Ca2ZrHfO6 (I4/m)

Ca2ZrHfO6 was built from Sr2ZrTiO6 (I4/m; itself made from SrTiO3 by substitution) by replacing Sr by Ca, then replacing Ti by Hf.

How was it computed?
Structure relaxed by PBE in a DFT program. Also run on that structure: the hybrid PBEsol0. Relaxed separately: the machine-learned potential SevenNet-l3i5.

Computing times, on virtual CPUs of a shared Intel Xeon (Granite Rapids) server
Method | k-points | One run
PBE | 8×8×8 | 45 s on 1 CPU
r2SCAN | 8×8×8 | 80 s on 1 CPU
PBEsol0 | 4×4×4 | 4.4 min on 1 CPU
SevenNet-l3i5 | n/a | under 1 s on 1 CPU
One run is the wall time to compute the 10-atom cell from scratch, at fixed geometry with those k-points, plus any analysis of its bands, orbitals and charges, which differs between methods.

A machine-learned potential finds that this structure, once disturbed, distorts and gains at least 39 meV per atom.

What does the calculation predict?
Property | PBE | PBEsol0 | SevenNet-l3i5
Band gap (eV) | 3.92 | 6.20 | n/a
Formation energy (eV/atom) | −3.254 | n/a | −3.262
Volume per atom (Å³) | 13.34 | n/a | 13.40
Harmonic-mean electron mass (m_e) | 0.862 | n/a | n/a

In PBE the gap is direct; the valence edge is mainly O p; the conduction edge is mainly Zr d and Hf d.

What is known of its stability?
At 0 K, SevenNet-l3i5 finds it unstable, with imaginary vibration at the zone centre (down to 169i cm⁻¹).

Where are the atoms?
The crystal is tetragonal (I4/m). Its primitive cell in POSCAR format:
Ca2ZrHfO6
1.0
-2.8427 2.8427 4.1269
2.8427 -2.8427 4.1269
2.8427 2.8427 -4.1269
O Hf Ca Zr
6 1 2 1
Direct
0.8255 0.324 0.1495
0.324 0.1745 0.4985
0.676 0.8255 0.5015
0.1745 0.676 0.8505
0.7505 0.7505 0
0.2495 0.2495 0
0 0 0
0.75 0.25 0.5
0.25 0.75 0.5
0.5 0.5 0

Ca has 8 O at 2.50 to 2.84 Å; Hf has 6 O at 2.06 to 2.09 Å; Zr has 6 O at 2.07 to 2.10 Å.